TiRhPtAl (I-4m2)

This crystal was derived from TiCoPtAl (I-4m2) by replacing Co by Rh.

Method
We optimised the atoms and lattice with plane-wave r2SCAN in our DFT code, keeping the symmetry. We then ran RPA@r2SCAN (VASP) on the result. For comparison we relaxed it with the hybrid HSE06 (our DFT code) and PBEsol (our DFT code).

Computing times, on virtual CPUs of a shared AMD EPYC server
Method | k-points | One run
r2SCAN (our DFT code) | 14×14×14 | 96 s on 1 CPU
r2SCAN (VASP) | 14×14×14 | not given
PBEsol (our DFT code) | 14×14×14 | 62 s on 1 CPU
SCAN (VASP) | 14×14×14 | not given
r2SCAN-L (VASP) | 14×14×14 | not given
HSE06 (our DFT code) | 11×11×11 | 37 s on 8 CPUs
RPA@r2SCAN (VASP) | n/a | not given
One run is the wall time to compute the 4-atom cell from scratch, at fixed geometry with those k-points, plus any analysis of its bands, orbitals and charges, which differs between methods. The RPA's time for a cell covers about twenty starts of its program, on the primitive cell and several k-meshes, which count as one run.

The RPA's numerical error is about 5 meV per atom in a crystal with a clear gap and 15 in one without, or at times three times that, so it doesn't resolve smaller differences. HSE06 tends to make a metal's bands too wide and its moments too large, so a GGA is often nearer to measurement. The density of states is a broadened average over interpolated bands, and can be 20% or more from the value at the Fermi level itself. A review of the runs doubts the density of states from PBEsol (our DFT code), r2SCAN (our DFT code), SCAN (VASP) and r2SCAN-L (VASP), as the average over energy may be far from the value at the Fermi level itself, and can even change the other way.

Properties
Property | Method and value
Formation energy (eV/atom) | r2SCAN gives −1.075, HSE06 gives −1.217, PBEsol gives −1.006, RPA@r2SCAN gives −1.010
Volume per atom (Å³) | r2SCAN gives 14.46, HSE06 gives 14.32, PBEsol gives 14.26
Bulk modulus (GPa) | HSE06 gives 220, PBEsol gives 216
Density of states at E_F (states/eV per atom) | r2SCAN gives 0.33, HSE06 gives 0.12, PBEsol gives 0.48
Shear modulus (GPa) | HSE06 gives 99, PBEsol gives 84
Debye temperature from elasticity (K) | HSE06 gives 414, PBEsol gives 383

It has no band gap in r2SCAN, and the states at the Fermi level are mainly Ti d and Rh d. It has none in HSE06 either.

Stability
At 0 K, r2SCAN finds no imaginary vibration at the zone centre.

Structure
The crystal is tetragonal (I-4m2). Its primitive cell in POSCAR format:
TiRhPtAl
1.0
-2.008 2.008 3.5864
2.008 -2.008 3.5864
2.008 2.008 -3.5864
Al Ti Rh Pt
1 1 1 1
Direct
0.5 0.5 0
0 0 0
0.25 0.75 0.5
0.75 0.25 0.5